Crystal record: TiNb3S8 (R3m)

TiNb3S8 was modelled from MoS2 (R3m) by replacing 75% of the Mo by Nb in an ordered pattern, then replacing Mo by Ti.

r2SCAN+D3(BJ): meta-GGA DFT, gave the structure
HSE06+D3(BJ): hybrid DFT, relaxed for itself
rVV10: plane-wave DFT, relaxed for itself

Computing times, on virtual CPUs of a shared AMD EPYC server
Method | k-points | One run
r2SCAN+D3(BJ) | 6×6×6 | 84 s on 2 CPUs
rVV10 | 6×6×6 | 1.7 min on 1 CPU
r2SCAN | 6×6×6 | 2.1 min on 1 CPU
HSE06+D3(BJ) | 6×6×6 | 1.9 min on 12 CPUs
One run is the wall time to compute the 12-atom cell from scratch, at fixed geometry with those k-points, plus any analysis of its bands, orbitals and charges, which differs between methods.

r2SCAN+D3(BJ) tends to overstate a metal's moments. The formation energy's elemental references include the S8 molecule. HSE06+D3(BJ): In tests on layered crystals, this functional made a layer's own lattice about 1% too small, and put the layers about 3% too close. HSE06+D3(BJ) tends to make a metal's bands too wide and its moments too large, so a GGA is often nearer to measurement. The spins were started parallel, and another order may lie lower.

The crystal is trigonal (R3m). Its primitive cell in fractional coordinates:
a, b, c = 6.683, 6.683, 7.18 Å; α, β, γ = 62.26°, 90°, 60°
S 0.248 0.5041 0.7439
S 0.2461 0.0035 0.7468
S 0.7503 0.4993 0.7468
S 0.7503 0.0035 0.7468
S 0.9193 0.1615 0.2536
S 0.9193 0.6657 0.2536
S 0.4189 0.1622 0.2568
S 0.4151 0.6657 0.2536
Ti 0.9999 0.0003 0.9996
Nb 0.9983 0.5011 0.9996
Nb 0.5007 0.9986 0.9996
Nb 0.5007 0.5011 0.9996

Property | Method and value
Formation energy (eV/atom) | r2SCAN+D3(BJ) gives −1.315, HSE06+D3(BJ) gives −1.306, rVV10 gives −1.184
Spin moment per atom (μB) | r2SCAN+D3(BJ) gives 0.25, HSE06+D3(BJ) gives 0.25, rVV10 gives 0.11
Volume per atom (Å³) | r2SCAN+D3(BJ) gives 19.51, HSE06+D3(BJ) gives 18.24, rVV10 gives 19.99
Bulk modulus (GPa) | rVV10 gives 49

It has no band gap in r2SCAN+D3(BJ), and the states at the Fermi level are mainly Nb d and S p. It has none in HSE06+D3(BJ) either.

At 0 K, r2SCAN+D3(BJ) finds no imaginary vibration at the zone centre.